Relaxed structures: BaMgAsCl

In BaMgAsCl, every As atom was replaced by P or Bi. Each began in the structure of BaMgAsCl, and the atoms and the lattice relaxed within its symmetry.

BaMgPCl (P4/nmm), held on the lattice of BaMgAsCl, relaxed in PBEsol (VASP):
{"group": "P4/nmm", "origin": 2, "cell": {"a": 5.138, "c": 8.741}, "sites": [["Ba", "2c", 0.25, 0.25, 0.7517], ["Cl", "2c", 0.25, 0.25, 0.1175], ["Mg", "2c", 0.25, 0.25, 0.3998], ["P", "2b", 0.25, 0.75, 0.5]]}
